Computed properties of YHfN2 (P4/mmm)

YHfN2 was built from LaHfN2 (P4/mmm; itself made from HfN by substitution) by replacing La by Y.

PBEsol: plane-wave DFT (VASP), gave the structure
PET-OMat-S: machine-learned potential, relaxed for itself

Computing times, on virtual CPUs of a shared server
Method | k-points | One run
PBEsol (VASP) | 11×11×8 | 52 s on 1 CPU
SCAN (VASP) | 11×11×8 | 4.1 min on 1 CPU
PET-OMat-S | n/a | under 1 s on 1 CPU
One run is the wall time to compute the 4-atom cell from scratch, at fixed geometry with those k-points, plus any analysis of its bands, orbitals and charges, which differs between methods.

The Fermi velocity is from interpolated bands, which at times puts it 10 to 20% too low. The density of states is a broadened average over interpolated bands, and can be 20% or more from the value at the Fermi level itself.

data_YHfN2
_symmetry_space_group_name_H-M 'P4/mmm'
_symmetry_Int_Tables_number 123
_cell_length_a 3.293
_cell_length_b 3.293
_cell_length_c 4.647
_cell_angle_alpha 90
_cell_angle_beta 90
_cell_angle_gamma 90
loop_
_atom_site_label
_atom_site_fract_x
_atom_site_fract_y
_atom_site_fract_z
N1 0 0 0.5
N2 0.5 0.5 0
Y1 0 0 0
Hf1 0.5 0.5 0.5

Formation energy (eV/atom): PBEsol gives −1.896, PET-OMat-S gives −1.756
Volume per atom (Å³): PBEsol gives 12.60, PET-OMat-S gives 12.98
Bulk modulus (GPa): PET-OMat-S gives 203
Density of states at E_F (states/eV per atom): PBEsol gives 0.21
Mean Fermi velocity (10⁵ m/s): PBEsol gives 9.4

It has no band gap in PBEsol, and the states at the Fermi level are mainly Hf d and Y d.

At 0 K, PET-OMat-S finds no imaginary vibration in a supercell of 32 atoms.